Relaxed structures: SrCl2

In SrCl2, a fraction x of the Sr atoms was replaced by Ba. Every composition used one cell of 12 atoms with 4 of these sites, and the atoms and the lattice relaxed.

BaSr3Cl8 (Pm-3m), relaxed in LDA (SIESTA):
{"group": "Pm-3m", "cell": {"a": 6.903}, "sites": [["Ba", "1a", 0, 0, 0], ["Cl", "8g", 0.2554, 0.2554, 0.2554], ["Sr", "3c", 0, 0.5, 0.5]]}

BaSrCl4 (P4/mmm), relaxed in LDA (SIESTA):
{"group": "P4/mmm", "cell": {"a": 4.925, "c": 7.016}, "sites": [["Ba", "1a", 0, 0, 0], ["Cl", "4i", 0, 0.5, 0.2611], ["Sr", "1d", 0.5, 0.5, 0.5]]}

Ba3SrCl8 (Pm-3m), relaxed in LDA (SIESTA):
{"group": "Pm-3m", "cell": {"a": 7.06}, "sites": [["Ba", "3d", 0, 0, 0.5], ["Cl", "8g", 0.2556, 0.2556, 0.2556], ["Sr", "1b", 0.5, 0.5, 0.5]]}
